Trigonal Cu2Te2Se from first principles

Cu2Te2Se was derived from Ag2Te2Se (C2/m) by replacing Ag by Cu.

Structure relaxed by PBEsol in our DFT code. Relaxed separately: the hybrid HSE06 (our DFT code) and the machine-learned potential PET-MAD-S 1.6.

Computing times, on virtual CPUs of a shared AMD EPYC server
Method | k-points | One run
PBEsol (our DFT code) | 11×11×4 | 54 s on 1 CPU
r2SCAN (our DFT code) | 11×11×4 | 54 s on 1 CPU
HSE06 (our DFT code) | 9×9×3 | 60 s on 4 CPUs
PET-MAD-S 1.6 | n/a | under 1 s on 1 CPU
One run is the wall time to compute the 5-atom cell from scratch, at fixed geometry with those k-points, plus any analysis of its bands, orbitals and charges, which differs between methods.

A machine-learned potential finds that this structure, once disturbed, distorts and gains at least 46 meV per atom. HSE06 tends to make a metal's bands too wide and its moments too large, so a GGA is often nearer to measurement. The density of states is a broadened average over interpolated bands, and can be 20% or more from the value at the Fermi level itself.

The crystal is trigonal (R-3m). Its primitive cell in extended XYZ format, in Å:
5
Lattice="3.3075 -1.9096 0.0186 3.3075 1.9096 0.0186 -2.2525 0 8.4272" pbc="T T T"
Se 0 0 0
Cu -0.04 0 7.045
Cu 4.402 0 1.419
Te 2.189 0 2.806
Te 2.173 0 5.658

Formation energy (eV/atom): PBEsol gives 0.017, HSE06 gives −0.005, PET-MAD-S 1.6 gives 0.000
Volume per atom (Å³): PBEsol gives 21.32, HSE06 gives 22.11, PET-MAD-S 1.6 gives 22.37
Bulk modulus (GPa): HSE06 gives 65, PET-MAD-S 1.6 gives 64
Density of states at E_F (states/eV per atom): PBEsol gives 0.50, HSE06 gives 0.35
Shear modulus (GPa): HSE06 gives 9, PET-MAD-S 1.6 gives 7
Debye temperature from elasticity (K): HSE06 gives 141, PET-MAD-S 1.6 gives 124

It has no band gap in PBEsol, and the states at the Fermi level are mainly Te p and Cu d. It has none in HSE06 either. TM in the program VASP has no result, as its relaxation didn't settle in 14 steps. SCAN+rVV10 in the program VASP has no result, as its relaxation didn't settle in 14 steps.

At 0 K, PBEsol finds almost no stiffness against one strain.